Relaxed structures: Nb3VS6

In Nb3VS6, one V atom in 4 was replaced by Cr or Mn. All runs used one cell of 40 atoms, in which the atoms and the lattice relaxed.

Nb3VS6 (P6322), spin-polarized, relaxed in PBEsol:
{"group": "P6_322", "cell": {"a": 5.72, "c": 12.004}, "sites": [["Nb", "2a", 0, 0, 0], ["Nb", "4f", "1/3", "2/3", 0.5022], ["S", "12i", 0.0019, 0.3335, 0.3696], ["V", "2c", "1/3", "2/3", 0.25]]}

Nb3VS6 (P6322), spin-polarized, relaxed in r2SCAN:
{"group": "P6_322", "cell": {"a": 5.8, "c": 12.219}, "sites": [["Nb", "2a", 0, 0, 0], ["Nb", "4f", "1/3", "2/3", 0.5024], ["S", "12i", 0.0032, 0.3346, 0.372], ["V", "2c", "1/3", "2/3", 0.25]]}

Cr substituting for V in Nb3VS6 (P6322), 1 in 4, spin-polarized, relaxed in PBEsol:
{"group": "P312", "cell": {"a": 5.716, "c": 23.957}, "sites": [["Cr", "1c", "1/3", "2/3", 0], ["Nb", "2g", 0, 0, 0.1243], ["Nb", "2g", 0, 0, 0.3747], ["Nb", "2h", "1/3", "2/3", 0.1254], ["Nb", "2h", "1/3", "2/3", 0.3736], ["Nb", "2i", "2/3", "1/3", 0.1231], ["Nb", "2i", "2/3", "1/3", 0.3758], ["S", "6l", 0.001, 0.3329, 0.0586], ["S", "6l", 0.0018, 0.3334, 0.5599], ["S", "6l", 0.3334, 0.0017, 0.6907], ["S", "6l", 0.3335, 0.0013, 0.1896], ["V", "1d", "1/3", "2/3", 0.5], ["V", "2i", "2/3", "1/3", 0.2493]]}

Cr substituting for V in Nb3VS6 (P6322), 1 in 4, spin-polarized, relaxed in r2SCAN:
{"group": "P312", "cell": {"a": 5.795, "c": 24.433}, "sites": [["Cr", "1c", "1/3", "2/3", 0], ["Nb", "2g", 0, 0, 0.1248], ["Nb", "2g", 0, 0, 0.3749], ["Nb", "2h", "1/3", "2/3", 0.1266], ["Nb", "2h", "1/3", "2/3", 0.3738], ["Nb", "2i", "2/3", "1/3", 0.1236], ["Nb", "2i", "2/3", "1/3", 0.3761], ["S", "6l", 0.0031, 0.3345, 0.561], ["S", "6l", 0.004, 0.3356, 0.0606], ["S", "6l", 0.3345, 0.0031, 0.1889], ["S", "6l", 0.3345, 0.003, 0.6891], ["V", "1d", "1/3", "2/3", 0.5], ["V", "2i", "2/3", "1/3", 0.2498]]}

Mn substituting for V in Nb3VS6 (P6322), 1 in 4, spin-polarized, relaxed in PBEsol:
{"group": "P312", "cell": {"a": 5.723, "c": 24.051}, "sites": [["Mn", "1c", "1/3", "2/3", 0], ["Nb", "2g", 0, 0, 0.1266], ["Nb", "2g", 0, 0, 0.3753], ["Nb", "2h", "1/3", "2/3", 0.1269], ["Nb", "2h", "1/3", "2/3", 0.3742], ["Nb", "2i", "2/3", "1/3", 0.1253], ["Nb", "2i", "2/3", "1/3", 0.3764], ["S", "6l", 0.0019, 0.3337, 0.5596], ["S", "6l", 0.3313, 0.002, 0.061], ["S", "6l", 0.3334, 0.0019, 0.6898], ["S", "6l", 0.3339, 0.0007, 0.1913], ["V", "1d", "1/3", "2/3", 0.5], ["V", "2i", "2/3", "1/3", 0.2503]]}

Mn substituting for V in Nb3VS6 (P6322), 1 in 4, spin-polarized, relaxed in r2SCAN:
{"group": "P312", "cell": {"a": 5.803, "c": 24.656}, "sites": [["Mn", "1c", "1/3", "2/3", 0], ["Nb", "2g", 0, 0, 0.1291], ["Nb", "2g", 0, 0, 0.3762], ["Nb", "2h", "1/3", "2/3", 0.1297], ["Nb", "2h", "1/3", "2/3", 0.375], ["Nb", "2i", "2/3", "1/3", 0.1278], ["Nb", "2i", "2/3", "1/3", 0.3774], ["S", "6l", 0, 0.3309, 0.0652], ["S", "6l", 0.0032, 0.3347, 0.5605], ["S", "6l", 0.3345, 0.0033, 0.6872], ["S", "6l", 0.3349, 0.002, 0.192], ["V", "1d", "1/3", "2/3", 0.5], ["V", "2i", "2/3", "1/3", 0.2517]]}
